Relaxed structures: Mn2SeTe

One point defect at a time was put into Mn2SeTe: Se vacancy; Te vacancy. The perfect cell has 32 atoms. Its lattice was held, and the atoms relaxed.

Mn2SeTe (Cm), spin-polarized, relaxed in PBE:
{"group": "Cm", "cell": {"a": 7.3, "b": 4.284, "c": 6.996, "beta": 91.15}, "sites": [["Mn", "2a", 0.1719, 0.5, 0.0244], ["Mn", "2a", 0.33, 0, 0.4765], ["Se", "2a", 0.1641, 0.5, 0.3816], ["Te", "2a", 0.3341, 0, 0.8674]]}

A neutral Se vacancy in Mn2SeTe (Cm), 32-atom cell, spin-polarized, relaxed in PBE:
31
Lattice="0 7.2309 -6.9213 0 7.3692 7.0695 8.5687 -0.0692 -6.9954" pbc="T T T"
Mn 6.719 8.616 -10.834
Te 6.468 8.454 -7.999
Te 4.294 4.804 -7.877
Mn 2.09 5.935 -6.784
Mn 6.436 6.052 -6.774
Mn 4.339 9.613 -6.76
Se 4.328 2.387 -4.309
Se 6.462 6.037 -4.254
Se 2.077 6.11 -4.267
Se 4.241 9.687 -4.235
Se 6.491 13.411 -4.193
Mn 1.849 8.685 -3.838
Mn 4.26 4.875 -3.645
Mn 4.309 12.175 -3.571
Mn 0 4.827 -3.485
Mn 6.417 8.496 -3.472
Te 2.101 8.524 -1.003
Te 0 12.085 -0.953
Te 4.274 4.873 -0.881
Te 2.044 1.251 -0.75
Te 0 4.718 -0.697
Te 6.525 8.551 -0.676
Mn 6.479 6.004 0.211
Mn 2.132 6.121 0.222
Mn 4.23 9.683 0.236
Mn 0 9.678 0.254
Mn 0 2.367 0.757
Se 2.107 6.107 2.741
Se 0 9.759 2.786
Mn 0 4.615 3.178
Mn 2.152 8.565 3.523

A neutral Te vacancy in Mn2SeTe (Cm), 32-atom cell, spin-polarized, relaxed in PBE (doubtful: the cell, or its vacuum, may be too small for this result):
31
Lattice="0 7.2309 -6.9213 0 7.3692 7.0695 8.5687 -0.0692 -6.9954" pbc="T T T"
Mn 8.55 4.806 -10.517
Te 4.444 4.968 -7.769
Te 8.409 4.968 -7.769
Te 8.536 11.848 -7.699
Mn 2.116 5.917 -6.754
Mn 6.427 6.712 -6.748
Mn 4.752 9.308 -6.628
Mn 8.101 9.308 -6.628
Mn 6.427 1.275 -4.956
Mn 6.427 8.544 -4.433
Se 4.273 2.415 -4.282
Se 2.145 6.027 -4.224
Se 6.427 6.04 -4.245
Se 0.011 9.715 -4.208
Se 4.238 9.71 -4.159
Se 6.427 13.401 -4.132
Mn 4.302 4.849 -3.516
Mn 8.551 4.849 -3.516
Mn 2.107 8.453 -3.461
Mn 4.303 12.176 -3.447
Te 2.299 1.23 -0.775
Te 4.318 4.617 -0.777
Te 1.985 8.53 -0.701
Te 6.427 8.499 -0.621
Mn 0.07 2.5 0.211
Mn 2.169 5.986 0.241
Mn 6.427 5.912 0.293
Mn 4.215 9.8 0.285
Se 2.139 6.096 2.771
Se 0.047 9.779 2.837
Mn 2.177 8.522 3.534
